Relaxed structures: Ge4NF4Cl

Sheets with different numbers of (100) layers were taken from layered Ge4NF4Cl, stacked as in the bulk. Indices refer to the conventional cell of the ordered crystal (Cm). Each sheet stands free in vacuum, and its atoms and in-plane lattice relaxed.

A sheet of Ge4NF4Cl (Cm), 1 layer, relaxed in rVV10:
10
Lattice="4.9116 0 0 0 8.179 0 0 0 16.3895" pbc="T T F"
Cl 0.59 4.089 6.144
Ge 0.178 0 7.948
F 3.643 2.671 8.223
F 3.643 5.508 8.223
Ge 0.244 4.089 8.324
F 1.175 1.492 9.092
F 1.175 6.687 9.092
N 3.647 0 9.183
Ge 3.052 1.657 9.875
Ge 3.052 6.522 9.875

A sheet of Ge4NF4Cl (Cm), 2 layers, relaxed in rVV10:
20
Lattice="4.9129 0 0 0 8.1715 0 0 0 21.4679" pbc="T T F"
Cl 0.848 4.086 6.173
Ge 0.275 0 7.812
F 3.778 2.677 8.128
F 3.778 5.494 8.128
Ge 0.37 4.086 8.327
F 1.309 1.517 8.933
F 1.309 6.654 8.933
N 3.742 0 9.039
Ge 3.162 1.652 9.763
Ge 3.162 6.519 9.763
Cl 0.925 0 11.742
Ge 0.078 4.086 12.935
F 3.649 1.367 13.438
F 3.649 6.804 13.438
Ge 0.223 0 13.844
F 1.144 2.578 14.089
F 1.144 5.594 14.089
N 3.595 4.086 14.217
Ge 2.962 2.471 14.973
Ge 2.962 5.701 14.973
